Computed properties of Ni3PtPd3Al (C2/c)

Ni3PtPd3Al was derived from Pt4Pd3Al (I4/mmm) by replacing 75% of the Pt by Ni in an ordered pattern.

The geometry is from r2SCAN (500 eV cutoff) under symmetry constraints. Single-point runs followed with the hybrid HSE06. Values from PBEsol follow a separate relaxation.

Computing times, on virtual CPUs of a shared AMD EPYC server
Method | k-points | One run
r2SCAN | 5×6×6 | 90 s on 6 CPUs
PBEsol | 5×6×6 | 1.8 min on 4 CPUs
HSE06 | 5×6×6 | 6.5 min on 16 CPUs
HSEsol | 5×6×6 | 5.3 min on 16 CPUs
PBEsol+DMFT (w2dynamics) | 6×8×8 | not given
One run is the wall time to compute the 16-atom cell from scratch, at fixed geometry with those k-points, plus any analysis of its bands, orbitals and charges, which differs between methods. DMFT's k-points and times are for primitive cells, which can have fewer atoms, and one run covers its bands and all the iterations of its loop.

r2SCAN tends to overstate a metal's moments. HSE06 tends to make a metal's bands too wide and its moments too large, so a GGA is often nearer to measurement. The density of states is a broadened average over interpolated bands, and can be 20% or more from the value at the Fermi level itself. The spins were started parallel, and another order may lie lower.

{"space_group": "C2/c (No. 15)", "abc_angstrom": [5.301, 15.126, 5.292], "angles": [90, 92.86, 90], "sites": [["Al", "4c", 0.25, 0.25, 0], ["Pd", "4d", 0.25, 0.75, 0], ["Pd", "8f", 0.246, 0.5043, 0.0016], ["Ni", "4e", 0, 0.1256, 0.25], ["Ni", "4e", 0, 0.3742, 0.25], ["Ni", "4e", 0, 0.6264, 0.25], ["Pt", "4e", 0, 0.1291, 0.75]]}

Property | Method and value
Formation energy (eV/atom) | r2SCAN gives −0.259, PBEsol gives −0.256
Spin moment per atom (μB) | r2SCAN gives 0.34, HSE06 gives 0.40, PBEsol gives 0.25
Volume per atom (Å³) | r2SCAN gives 13.24, PBEsol gives 12.98
Density of states within 0.4 eV of E_F (states/eV per atom) | r2SCAN gives 0.75, HSE06 gives 0.30, PBEsol gives 1.13

It has no band gap in r2SCAN, and the states at the Fermi level are mainly Ni d and Pd d. It has none in HSE06 or HSEsol either. With 7×7×7 k-points in place of 5×6×6, r2SCAN gives a spin moment per atom of 0.30 μB. Dynamical mean-field theory (PBEsol+DMFT in w2dynamics; U = 8.5 eV and J = 0.93 eV on Ni d; U = 5.1 eV and J = 0.7 eV on Pd d) describes the paramagnet at 600 K. Such results depend on U and J. The paramagnet is a Fermi liquid. It has a mass enhancement of 2.3 and no large unscreened d moment.

Its r2SCAN energy of mixing from Pt4Pd3Al and Ni4Pd3Al in the I4/mmm structure is −15 meV/atom.